Computed properties of TlSbF6 (R-3)

TlSbF6 was modelled from CsUF6 (R-3) by replacing Cs by Tl, then replacing U by Sb.

The geometry is from PBEsol (VASP, 520 eV cutoff) under symmetry constraints. Single-point runs followed with the hybrid HSE06 (VASP). Values from the machine-learned potential SevenNet-l3i5 follow a separate relaxation.

Computing times, on virtual CPUs of a shared Intel Xeon server
Method | k-points | One run
PBEsol (VASP) | 5×5×5 | 66 s on 1 CPU
r2SCAN (VASP) | 5×5×5 | 3.8 min on 1 CPU
TM (VASP) | 5×5×5 | 3.8 min on 1 CPU
HSEsol (VASP) | 3×3×3 | 1.9 min on 4 CPUs
HSE06 (VASP) | 3×3×3 | 2.7 min on 4 CPUs
HSE06+BSE (VASP) | 6×6×6 | 15 min on 16 CPUs
SevenNet-l3i5 | n/a | under 1 s on 1 CPU
One run is the wall time to compute the 8-atom cell from scratch, at fixed geometry with those k-points, plus any analysis of its bands, orbitals and charges, which differs between methods. Semilocal runs correct the energies, forces and stresses of HSEsol (VASP) and HSE06 (VASP) for a coarse k-mesh, and a single run's time leaves them out. The time of a method with +BSE in its name includes its semilocal bands and screening, but not the run whose gap it borrows.

Spin-orbit coupling is left out of the properties listed below, though the crystal holds Sb and Tl. The HSE06 k-mesh is coarse, which can put its gap about 0.05 eV off.

The crystal is trigonal (R-3). Its primitive cell in POSCAR format:
TlSbF6
1.0
3.8299 2.2112 2.5575
-3.8299 2.2112 2.5575
0 -4.4224 2.5575
F Tl Sb
6 1 1
Direct
0.7124 0.808 0.4215
0.2876 0.192 0.5785
0.4215 0.7124 0.808
0.5785 0.2876 0.192
0.808 0.4215 0.7124
0.192 0.5785 0.2876
0 0 0
0.5 0.5 0.5

Sb has 6 F at 1.91 Å.

Property | PBEsol | HSE06 | SevenNet-l3i5
Band gap (eV) | 4.08 | 5.32 | n/a
Formation energy (eV/atom) | −2.278 | n/a | −2.352
Volume per atom (Å³) | 16.24 | n/a | 18.06
Bulk modulus (GPa) | 16 | n/a | 12
Harmonic-mean electron mass (m_e) | 1.061 | 0.975 | n/a
Harmonic-mean hole mass (m_e) | 3.17 | 3.58 | n/a

In PBEsol the gap is indirect; the valence edge is mainly Tl s and F p; the conduction edge is mainly F p and Sb s. Excitons were added by the Bethe-Salpeter equation (HSE06+BSE, in VASP), on r2SCAN bands moved rigidly to the gap of HSE06. In tests, such excitons' binding energies lay 10 to 90% above those of published calculations. The ions are held still. In a polar crystal their screening weakens the real binding, at times severalfold if it is well under 1 eV. The equation's k-mesh and limited bands can put its refractive index 5% off, or 10% near the absorption edge. HSE06's gap is often 1 to 3 eV too narrow in a wide-gap crystal, and about 1 eV in a thin film, which puts the excitons too low by as much, and an index up to 15% too high. In HSE06+BSE, the lowest direct exciton's binding energy is 1.82 eV, the lowest bright exciton's energy is 3.86 eV and the mean refractive index at 589 nm is 1.74. The binding energy counts from the smallest direct gap, and that exciton is dark or weak.

The measured lattice constant a is 7.67 Å (quoted by Mazej et al., 2007), while PBEsol gives 7.660 Å. The measured lattice constant c is 7.95 Å (quoted by Mazej et al., 2007), while PBEsol gives 7.672 Å.

At 0 K, PBEsol finds no imaginary vibration at the zone centre.